Relaxed structures: SiO2

Films of SiO2 with (0001) faces were cut to different thicknesses. Each has the bulk's composition, and bare surfaces. The in-plane lattice was held at the bulk's, and all atoms relaxed.

The (0001) surface of SiO2 (P3221), 5.5 Å film, relaxed in PBEsol (VASP):
9
Lattice="4.9584 0 0 -2.4792 4.2941 0 0 0 17.9405" pbc="T T F"
O 0.482 1.682 6.732
Si -0.817 1.79 7.523
O 3.087 0.626 7.833
O -1.325 3.131 8.315
Si 2.105 0 8.97
O 1.154 1.163 9.626
O 0.607 3.668 10.107
Si 1.662 2.504 10.417
O 2.962 2.612 11.208
